Relaxed structures: Sr2SnS3

Films of Sr2SnS3 were cut with (001), (100) or (110) faces. Each has the bulk's composition, and bare surfaces. Indices refer to the conventional cell of the ordered crystal (C2/c). The in-plane lattice was held at the bulk's, and all atoms relaxed.

Sr2SnS3 (C2/c), relaxed in PBEsol:
{"group": "C2/c", "cell": {"a": 13.245, "b": 5.953, "c": 8.356, "beta": 108.39}, "sites": [["S", "4e", 0, 0.0477, 0.75], ["S", "8f", 0.166, 0.4998, 0.5831], ["Sn", "4e", 0, 0.4915, 0.75], ["Sr", "8f", 0.1659, 0.0001, 0.5829]]}

The (001) surface of Sr2SnS3 (C2/c), 11.9 Å film, relaxed in PBEsol:
18
Lattice="5.9532 0 0 -2.9766 6.6226 0 0 0 23.5793" pbc="T T F"
S -0.021 5.982 6.582
Sr 2.983 5.927 6.708
Sn 2.881 1.651 7.849
S 0.287 1.829 7.87
Sr -0.011 4.49 9.087
S 2.968 4.675 9.251
S 3.016 0.655 10.359
Sr 0.04 0.659 10.518
S -0.293 3.295 11.79
Sn 3.032 3.295 11.79
Sr 0.04 5.931 13.062
S 3.016 5.935 13.22
S 2.968 1.914 14.328
Sr -0.011 2.099 14.492
S 0.287 4.76 15.71
Sn 2.881 4.938 15.73
Sr 2.983 0.662 16.871
S -0.021 0.607 16.998

The (100) surface of Sr2SnS3 (C2/c), 12.6 Å film, relaxed in PBEsol:
24
Lattice="5.9532 0 0 0 8.3558 0 0 0 23.4589" pbc="T T F"
S 0 2.089 6.52
S 0 6.267 6.52
Sr 2.976 2.091 6.665
Sr 2.977 6.269 6.665
Sn 0.003 0.003 8.425
Sn 5.95 4.181 8.425
S 2.87 0.002 8.52
S 3.084 4.18 8.52
Sr 2.976 2.09 10.743
S 5.952 2.088 10.687
S 0.001 6.266 10.687
Sr 2.977 6.268 10.743
Sr 0 4.177 12.716
Sr 0 8.355 12.716
S 2.977 0.001 12.772
S 2.976 4.179 12.772
S 0.107 2.086 14.939
S 5.846 6.264 14.939
Sn 2.973 2.085 15.034
Sn 2.98 6.263 15.034
Sr 0 4.175 16.794
Sr 0 8.353 16.794
S 2.977 0 16.939
S 2.976 4.178 16.939

The (110) surface of Sr2SnS3 (C2/c), 10.8 Å film, relaxed in PBEsol:
24
Lattice="8.3558 0.0001 0 -2.0891 6.9537 0 0 0 23.2473" pbc="T T F"
S 3.963 6.938 6.553
Sr -0.139 1.658 7.282
Sr 4.3 2.053 7.373
S 1.906 3.519 7.947
S 6.435 3.747 8.038
Sn 0.063 5.327 8.654
Sn 4.055 5.943 8.861
S -0.159 0.565 9.85
S 4.278 0.743 9.883
Sr 2.046 2.48 10.732
Sr 6.3 2.621 10.802
S 0.082 4.628 11.139
S 4.096 4.183 12.108
Sr 6.234 6.191 12.446
Sr 2.131 6.331 12.515
S 1.989 1.114 13.365
S 6.426 1.292 13.397
Sn 0.123 2.868 14.386
Sn 4.115 3.484 14.593
S 6.099 5.064 15.209
S 2.272 5.292 15.3
Sr -0.122 6.758 15.874
Sr 6.406 0.199 15.966
S 0.214 1.873 16.695
